HgMnSi (F-43m)

HgMnSi was derived from AuMnSn (F-43m) by replacing Sn by Si, then replacing Au by Hg.

How was it computed?
Structure relaxed by PBE in the program VASP. Relaxed separately: the machine-learned potential SevenNet-l3i5 and r2SCAN (VASP).

Computing times, on virtual CPUs of a shared server
Method | k-points | One run
PBE (VASP) | 11×11×11 | 45 s on 1 CPU
r2SCAN (VASP) | 11×11×11 | 2 min on 1 CPU
SevenNet-l3i5 | n/a | under 1 s on 1 CPU
One run is the wall time to compute the 3-atom cell from scratch, at fixed geometry with those k-points, plus any analysis of its bands, orbitals and charges, which differs between methods.

A machine-learned potential finds that this structure, once disturbed, distorts and gains at least 119 meV per atom. The density of states is a broadened average over interpolated bands, and can be 20% or more from the value at the Fermi level itself. The formation energy's elemental references include antiferromagnetic fcc Mn. Bulk HgMnSi was computed with parallel spins. At its relaxed geometry under PBE, the lower of two antiparallel starts ends about 20 meV per magnetic atom lower, so the moment, gap and stability given are not the ground state's.

What does the calculation predict?
Formation energy (eV/atom): PBE gives 0.574, SevenNet-l3i5 gives 0.431
Spin moment per atom (μB): PBE gives 1.48, r2SCAN gives 1.58
Volume per atom (Å³): PBE gives 20.41, SevenNet-l3i5 gives 20.47, r2SCAN gives 20.27
Density of states at E_F (states/eV per atom): PBE gives 0.50, r2SCAN gives 0.30
Highest phonon at Γ (cm⁻¹): PBE gives 194, SevenNet-l3i5 gives 171, r2SCAN gives 200

It has no band gap in PBE, and the states at the Fermi level are mainly Mn d.

What is known of its stability?
At 0 K, PBE finds almost no stiffness against one strain. In PBE it is unstable against its elements.

Where are the atoms?
The crystal is cubic (F-43m). Its primitive cell in POSCAR format:
HgMnSi
1.0
0 3.1285 3.1285
3.1285 0 3.1285
3.1285 3.1285 0
Mn Si Hg
1 1 1
Direct
0.5 0.5 0.5
0 0 0
0.25 0.25 0.25